Relaxed structures: KLiTa2O6

In KLiTa2O6, every K atom was replaced by Na, Rb or Cs. Each began in the structure of KLiTa2O6, and the atoms and the lattice relaxed within its symmetry.

RbLiTa2O6 (Pmm2), held on the lattice of KLiTa2O6, relaxed in PBE (VASP):
{"group": "Pmm2", "cell": {"a": 4.004, "b": 8.002, "c": 4.041}, "sites": [["Li", "1c", 0.5, 0, 0.2221], ["O", "1a", 0, 0, 0.0766], ["O", "1b", 0, 0.5, 0.0463], ["O", "2g", 0, 0.2477, 0.552], ["O", "2h", 0.5, 0.2353, 0.0572], ["Rb", "1d", 0.5, 0.5, 0.5343], ["Ta", "2g", 0, 0.247, 0.0164]]}
